Crystal record: InGa2TeSe2 (Cm)

The starting structure is that of GaSe (R3m), with 1/3 of the Ga replaced by In and 1/3 of the Se replaced by Te in one ordered arrangement.

VASP relaxed the cell in r2SCAN+D3(BJ), with PBE PAW potentials (Ga_d, Se, In_d, Te), a 450 eV cutoff, Gaussian smearing of 0.02 eV. That geometry also served for the hybrid PBE0@PBE (GPAW) and PBEsol+D3(BJ) (GPAW). A copy was also relaxed with rev-vdW-DF2 (VASP).

Computing times, on virtual CPUs of a shared Intel Xeon server
Method | k-points | One run
r2SCAN+D3(BJ) (VASP) | 7×3×7 | not given
r2SCAN+D3(BJ) (GPAW) | 7×3×7 | 16 min on 8 CPUs
rev-vdW-DF2 (VASP) | 7×3×7 | not given
PBEsol+D3(BJ) (GPAW) | 7×3×7 | 13 min on 4 CPUs
PBE0@PBE (GPAW) | 4×2×4 | 12 min on 4 CPUs
One run is the wall time to compute the 12-atom cell from scratch, at fixed geometry with those k-points, plus any analysis of its bands, orbitals and charges, which differs between methods.

Spin-orbit coupling is left out of the properties listed below, though the crystal holds Te.

Band gap (eV): r2SCAN+D3(BJ) gives 0.89, PBE0@PBE gives 1.73, rev-vdW-DF2 gives 0.25, PBEsol+D3(BJ) gives 0.43
Formation energy (eV/atom): r2SCAN+D3(BJ) gives −0.559, rev-vdW-DF2 gives −0.435
Volume per atom (Å³): r2SCAN+D3(BJ) gives 28.16, rev-vdW-DF2 gives 28.49
Harmonic-mean electron mass (m_e): r2SCAN+D3(BJ) gives 0.132
Harmonic-mean hole mass (m_e): r2SCAN+D3(BJ) gives 0.26

In r2SCAN+D3(BJ) the gap is direct.

The crystal is monoclinic (Cm). Its primitive cell in extended XYZ format, in Å:
12
Lattice="0 3.9389 0 -2.3117 0 8.3765 10.253 -1.9694 -0.0388" pbc="T T T"
Ga -0.031 0 1.456
Ga 4.559 0 7.174
Ga 6.857 0 1.246
Ga 1.079 1.969 6.984
Se 4.7 0 2.46
Se 7.937 1.969 2.368
Se 5.562 1.969 6.041
Se 1.067 1.969 2.529
In 3.425 1.969 1.216
In 7.926 1.969 7.204
Te 2.327 0 5.773
Te -1.178 1.969 5.639